Cubic AlMoCo4 from first principles

This crystal was modelled from TiMoCo4 (F-43m; itself made from TaCo2 by substitution) by replacing Ti by Al.

PBEsol: plane-wave DFT (VASP), gave the structure
PET-OMat-S: machine-learned potential, relaxed for itself

Computing times, on virtual CPUs of a shared server
Method | k-points | One run
PBEsol (VASP) | 9×9×9 | 3.2 min on 1 CPU
PET-OMat-S | n/a | under 1 s on 1 CPU
One run is the wall time to compute the 6-atom cell from scratch, at fixed geometry with those k-points, plus any analysis of its bands, orbitals and charges, which differs between methods.

A machine-learned potential finds that this structure, once disturbed, distorts and gains at least 25 meV per atom. The density of states is a broadened average over interpolated bands, and can be 20% or more from the value at the Fermi level itself. The spins were started parallel, and another order may lie lower.

The crystal is cubic (F-43m). Its primitive cell in JSON:
{"lattice_angstrom": [[0.0, 3.9789, 2.2972], [0.0, 0.0, 4.5945], [3.7514, 1.3263, 2.2972]], "species": ["Al", "Co", "Co", "Co", "Co", "Mo"], "fractional": [[0.75, 0.75, 0.75], [0.8729, 0.3757, 0.3757], [0.3757, 0.3757, 0.3757], [0.3757, 0.3757, 0.8729], [0.3757, 0.8729, 0.3757], [0.0, 0.0, 0.0]]}

Formation energy (eV/atom): PBEsol gives −0.106, PET-OMat-S gives −0.068
Spin moment per atom (μB): PBEsol gives 0.14
Volume per atom (Å³): PBEsol gives 11.43, PET-OMat-S gives 11.79
Bulk modulus (GPa): PET-OMat-S gives 207
Density of states at E_F (states/eV per atom): PBEsol gives 1.35

It has no band gap in PBEsol, and the states at the Fermi level are mainly Co d. The force field EAM disagrees on the volume per atom, giving 13.25 Å³.

At 0 K, PET-OMat-S finds it unstable, with imaginary vibration at the zone centre (down to 92i cm⁻¹).